TiRu6Al (Pmm2)

TiRu6Al was modelled from TiCu6Al (Pmm2; itself made from TiCu3 by substitution) by replacing Cu by Ru.

VASP relaxed the cell in PBEsol, with PBE PAW potentials (Al, Ti_sv, Ru_pv), a 500 eV cutoff, Gaussian smearing of 0.1 eV. That geometry also served for the hybrid HSE06 (VASP). A copy was also relaxed with the machine-learned potential PET-OMat-S.

Computing times, on virtual CPUs of a shared AMD EPYC server
Method | k-points | One run
PBEsol (VASP) | 8×7×8 | 3.2 min on 2 CPUs
r2SCAN (VASP) | 8×7×8 | 5.2 min on 4 CPUs
MGGAC (VASP) | 8×7×8 | 9.9 min on 4 CPUs
HSE06 (VASP) | 8×6×8 | 2 h on 16 CPUs
PET-OMat-S | n/a | under 1 s on 1 CPU
One run is the wall time to compute the 8-atom cell from scratch, at fixed geometry with those k-points, plus any analysis of its bands, orbitals and charges, which differs between methods. HSE06 (VASP) takes its exact exchange from every second k-point along each axis.

Optical values are for the mean permittivity over polarisations, from direct transitions, broadened by 0.1 eV or more, and lack excitons, local fields and phonons. They have a k-mesh of their own (12×10×12), which can leave them a few per cent off. Free electrons have Gaussian fillings of 0.2 eV here, and an assumed damping of 0.1 eV. In tests on known metals, the reflectance of orange or red light was typically 5 points off, but up to 30 in coloured ones such as copper and gold. In tests on known crystals, the index and extinction at 193 nm were typically 0.1 off, and at times 0.6. HSE06 tends to make a metal's bands too wide and its moments too large, so a GGA is often nearer to measurement. The density of states is a broadened average over interpolated bands, and can be 20% or more from the value at the Fermi level itself.

Formation energy (eV/atom): PBEsol gives −0.173, PET-OMat-S gives −0.161
Volume per atom (Å³): PBEsol gives 13.64, PET-OMat-S gives 14.10
Reflectance at 589 nm (%): PBEsol gives 67.5
Refractive index at 589 nm: PBEsol gives 4.22
Extinction coefficient at 193 nm: PBEsol gives 2.50
Bulk modulus (GPa): PET-OMat-S gives 220
Density of states at E_F (states/eV per atom): PBEsol gives 0.96, HSE06 gives 0.53

It has no band gap in PBEsol, and the states at the Fermi level are mainly Ru d. It has none in HSE06 either.

At 0 K, PET-OMat-S finds it unstable, with imaginary vibration in a supercell of 64 atoms (down to 132i cm⁻¹).

data_TiRu6Al
_symmetry_space_group_name_H-M 'Pmm2'
_symmetry_Int_Tables_number 25
_cell_length_a 4.288
_cell_length_b 5.373
_cell_length_c 4.736
_cell_angle_alpha 90
_cell_angle_beta 90
_cell_angle_gamma 90
loop_
_atom_site_label
_atom_site_fract_x
_atom_site_fract_y
_atom_site_fract_z
Al1 0.5 0.5 0.3509
Ti1 0 0 0.6506
Ru1 0 0.26 0.1566
Ru2 0.5 0.2456 0.8459
Ru3 0.5 0 0.3358
Ru4 0 0.5 0.6576